Crystal record: HfPtGa6 (R-3m)

The starting structure is a calculated one from the Alexandria database (agm003773964).

Method
Structure relaxed by r2SCAN in our DFT code. Relaxed separately: PBEsol (our DFT code), the machine-learned potential SevenNet-l3i5 and the hybrid HSE06 (our DFT code).

Computing times, on virtual CPUs of a shared AMD EPYC server
Method | k-points | One run
r2SCAN (our DFT code) | 8×8×8 | 74 s on 1 CPU
r2SCAN (VASP) | 8×8×8 | not given
PBEsol (our DFT code) | 8×8×8 | 45 s on 1 CPU
mBEEF (VASP) | 8×8×8 | not given
r2SCAN+SOC (our DFT code) | 8×8×8 | 78 s on 2 CPUs
HSE06 (our DFT code) | 8×8×8 | 58 s on 12 CPUs
SevenNet-l3i5 | n/a | under 1 s on 1 CPU
One run is the wall time to compute the 8-atom cell from scratch, at fixed geometry with those k-points, plus any analysis of its bands, orbitals and charges, which differs between methods.

HSE06 tends to make a metal's bands too wide and its moments too large, so a GGA is often nearer to measurement. The density of states is a broadened average over interpolated bands, and can be 20% or more from the value at the Fermi level itself.

Properties
Property | Method and value
Formation energy (eV/atom) | r2SCAN gives −0.343, PBEsol gives −0.342, SevenNet-l3i5 gives −0.302, HSE06 gives −0.396
Bulk modulus (GPa) | PBEsol gives 98, SevenNet-l3i5 gives 83, HSE06 gives 96
Density of states within 0.4 eV of E_F (states/eV per atom) | r2SCAN gives 0.27, PBEsol gives 0.30, HSE06 gives 0.25
Shear modulus (GPa) | PBEsol gives 45, SevenNet-l3i5 gives 16, HSE06 gives 49

Stability
At 0 K, PBEsol finds a vibration that is very soft or unstable.

Structure
data_HfPtGa6
_symmetry_space_group_name_H-M 'R-3m'
_symmetry_Int_Tables_number 166
_cell_length_a 8.661
_cell_length_b 8.661
_cell_length_c 6.762
_cell_angle_alpha 90
_cell_angle_beta 90
_cell_angle_gamma 120
loop_
_atom_site_label
_atom_site_fract_x
_atom_site_fract_y
_atom_site_fract_z
Ga1 0.1846 0.3692 0.0167
Hf1 0 0 0
Pt1 0 0 0.5